Relaxed structures: Li2Ni3NbO8

Biaxial strain was applied to Li2Ni3NbO8 in the (0001) plane. Positive strain is tensile. Indices refer to the conventional cell of the ordered crystal (P63mc). The atoms and the rest of the lattice relaxed, so that the only stress is the imposed one.

Li2Ni3NbO8 (P63mc), spin-polarized, unstable to distortion according to a learned potential, relaxed in PBE (VASP):
{"group": "P6_3mc", "cell": {"a": 5.82, "c": 9.552}, "sites": [["Li", "2a", 0, 0, 0.4925], ["Li", "2b", "1/3", "2/3", 0.8973], ["Nb", "2b", "1/3", "2/3", 0.4958], ["Ni", "6c", 0.1693, 0.3387, 0.2159], ["O", "2a", 0, 0, 0.3015], ["O", "2b", "1/3", "2/3", 0.1204], ["O", "6c", 0.0347, 0.5173, 0.341], ["O", "6c", 0.1652, 0.3303, 0.5921]]}

Li2Ni3NbO8 (P63mc), -1.5% biaxial strain in the (0001) plane, spin-polarized, relaxed in PBE (VASP):
{"group": "P6_3mc", "cell": {"a": 5.733, "c": 9.679}, "sites": [["Li", "2a", 0, 0, 0.4908], ["Li", "2b", "1/3", "2/3", 0.9002], ["Nb", "2b", "1/3", "2/3", 0.4938], ["Ni", "6c", 0.1689, 0.3378, 0.216], ["O", "2a", 0, 0, 0.3026], ["O", "2b", "1/3", "2/3", 0.1209], ["O", "6c", 0.0317, 0.5159, 0.3412], ["O", "6c", 0.1646, 0.3291, 0.5916]]}

Li2Ni3NbO8 (P63mc), -3% biaxial strain in the (0001) plane, spin-polarized, relaxed in PBE (VASP):
{"group": "P6_3mc", "cell": {"a": 5.646, "c": 9.805}, "sites": [["Li", "2a", 0, 0, 0.4892], ["Li", "2b", "1/3", "2/3", 0.9038], ["Nb", "2b", "1/3", "2/3", 0.4919], ["Ni", "6c", 0.1685, 0.3371, 0.216], ["O", "2a", 0, 0, 0.3037], ["O", "2b", "1/3", "2/3", 0.1209], ["O", "6c", 0.029, 0.5145, 0.3411], ["O", "6c", 0.164, 0.3281, 0.5912]]}

Li2Ni3NbO8 (P63mc), -4.5% biaxial strain in the (0001) plane, spin-polarized, relaxed in PBE (VASP):
{"group": "P6_3mc", "cell": {"a": 5.558, "c": 9.93}, "sites": [["Li", "2a", 0, 0, 0.4878], ["Li", "2b", "1/3", "2/3", 0.9079], ["Nb", "2b", "1/3", "2/3", 0.49], ["Ni", "6c", 0.1682, 0.3364, 0.216], ["O", "2a", 0, 0, 0.3049], ["O", "2b", "1/3", "2/3", 0.1205], ["O", "6c", 0.0262, 0.5131, 0.3409], ["O", "6c", 0.1636, 0.3272, 0.5908]]}

Li2Ni3NbO8 (P63mc), -4.5% biaxial strain in the (0001) plane, other dimensions held, spin-polarized, relaxed in PBE (VASP):
{"group": "P6_3mc", "cell": {"a": 5.558, "c": 9.552}, "sites": [["Li", "2a", 0, 0, 0.4912], ["Li", "2b", "1/3", "2/3", 0.907], ["Nb", "2b", "1/3", "2/3", 0.4904], ["Ni", "6c", 0.1683, 0.3366, 0.2152], ["O", "2a", 0, 0, 0.3071], ["O", "2b", "1/3", "2/3", 0.115], ["O", "6c", 0.024, 0.512, 0.3404], ["O", "6c", 0.163, 0.326, 0.5924]]}
